Relaxed structures: HfV2P

Films of HfV2P were cut with (100) or (110) faces. Each has the bulk's composition, and bare surfaces. Indices refer to the conventional cell of the ordered crystal (Cmcm). The in-plane lattice was held at the bulk's, and all atoms relaxed.

The (100) surface of HfV2P (Cmcm), 8.3 Å film, relaxed in r2SCAN:
40
Lattice="9.5345 0 0 0 7.4294 0 0 0 19.6627" pbc="T T F"
P 2.499 1.857 6.365
P 7.035 5.572 6.365
V 8.114 0.245 6.58
V 8.114 3.469 6.58
V 1.42 3.96 6.58
V 1.42 7.184 6.58
Hf 5.148 1.857 6.675
Hf 4.386 5.572 6.675
V 3.272 0.369 8.148
P 7.256 1.857 8.106
V 3.272 3.346 8.148
V 6.263 4.084 8.148
P 2.279 5.572 8.106
V 6.263 7.06 8.148
Hf 0.414 1.857 8.164
Hf 9.121 5.572 8.164
V 8.038 0.411 9.831
P 2.485 1.857 9.831
Hf 5.196 1.857 9.831
V 8.038 3.303 9.831
V 1.496 4.126 9.831
Hf 4.338 5.572 9.831
P 7.05 5.572 9.831
V 1.496 7.018 9.831
V 3.272 0.369 11.515
Hf 0.414 1.857 11.499
V 3.272 3.346 11.515
V 6.263 4.084 11.515
Hf 9.121 5.572 11.499
V 6.263 7.06 11.515
P 7.256 1.857 11.556
P 2.279 5.572 11.556
Hf 5.148 1.857 12.988
Hf 4.386 5.572 12.988
V 8.114 0.245 13.082
V 8.114 3.469 13.082
V 1.42 3.96 13.082
V 1.42 7.184 13.082
P 2.499 1.857 13.297
P 7.035 5.572 13.297

The (100) surface of HfV2P (Cmcm), 8.3 Å film, relaxed in PBEsol:
40
Lattice="9.4694 0 0 0 7.3689 0 0 0 19.6627" pbc="T T F"
P 2.469 1.842 6.405
P 7.001 5.527 6.405
V 8.096 0.257 6.603
V 8.096 3.427 6.603
V 1.373 3.942 6.603
V 1.373 7.112 6.603
Hf 5.116 1.842 6.686
Hf 4.353 5.527 6.686
P 7.207 1.842 8.118
P 2.262 5.527 8.118
V 3.266 0.372 8.157
Hf 0.412 1.842 8.186
V 3.266 3.313 8.157
V 6.204 4.056 8.157
Hf 9.058 5.527 8.186
V 6.204 6.997 8.157
V 7.988 0.408 9.831
P 2.477 1.842 9.831
Hf 5.165 1.842 9.831
V 7.988 3.276 9.831
V 1.481 4.092 9.831
Hf 4.304 5.527 9.831
P 6.992 5.527 9.831
V 1.481 6.961 9.831
V 3.266 0.372 11.505
Hf 0.412 1.842 11.476
P 7.207 1.842 11.545
V 3.266 3.313 11.505
V 6.204 4.056 11.505
P 2.262 5.527 11.545
Hf 9.058 5.527 11.476
V 6.204 6.997 11.505
Hf 5.116 1.842 12.977
Hf 4.353 5.527 12.977
V 8.096 0.257 13.06
V 8.096 3.427 13.06
V 1.373 3.942 13.06
V 1.373 7.112 13.06
P 2.469 1.842 13.257
P 7.001 5.527 13.257

The (110) surface of HfV2P (Cmcm), 12.6 Å film, relaxed in r2SCAN:
32
Lattice="7.4294 0 0 0 5.0532 0 0 0 24.5965" pbc="T T F"
P 1.857 3.296 6.637
V 4.147 4.001 6.615
V 6.997 4.001 6.615
Hf 5.572 1.492 7.473
Hf 1.857 0.761 7.68
P 5.572 3.935 8.409
V 0.392 3.079 8.65
V 3.323 3.079 8.65
V 4.093 0.285 9.617
V 7.051 0.285 9.617
P 1.857 4.447 9.924
Hf 5.572 2.573 10.625
Hf 1.857 1.871 10.839
P 5.572 0.026 11.488
V 0.392 4.196 11.792
V 3.323 4.196 11.792
V 4.107 1.369 12.805
V 7.038 1.369 12.805
P 1.857 0.486 13.109
Hf 5.572 3.694 13.757
Hf 1.857 2.992 13.972
P 5.572 1.118 14.672
V 0.379 0.227 14.98
V 3.336 0.227 14.98
V 4.107 2.486 15.947
V 7.038 2.486 15.947
P 1.857 1.63 16.188
Hf 5.572 4.804 16.916
Hf 1.857 4.073 17.124
V 0.433 1.564 17.981
V 3.282 1.564 17.981
P 5.572 2.269 17.959

The (110) surface of HfV2P (Cmcm), 12.6 Å film, relaxed in PBEsol:
32
Lattice="7.3689 0 0 0 5.0191 0 0 0 24.5965" pbc="T T F"
P 1.842 3.247 6.694
V 4.115 3.984 6.653
V 6.939 3.984 6.653
Hf 5.527 1.479 7.499
Hf 1.842 0.739 7.7
P 5.527 3.908 8.441
V 0.392 3.044 8.678
V 3.293 3.044 8.678
V 4.061 0.293 9.63
V 6.992 0.293 9.63
P 1.842 4.41 9.941
Hf 5.527 2.559 10.636
Hf 1.842 1.852 10.85
P 5.527 0.029 11.492
V 0.391 4.157 11.797
V 3.293 4.157 11.797
V 4.076 1.371 12.799
V 6.978 1.371 12.799
P 1.842 0.479 13.104
Hf 5.527 3.676 13.747
Hf 1.842 2.968 13.961
P 5.527 1.117 14.656
V 0.376 0.215 14.967
V 3.308 0.215 14.967
V 4.076 2.484 15.919
V 6.977 2.484 15.919
P 1.842 1.619 16.156
Hf 5.527 4.788 16.896
Hf 1.842 4.048 17.098
V 0.43 1.543 17.944
V 3.254 1.543 17.944
P 5.527 2.28 17.903
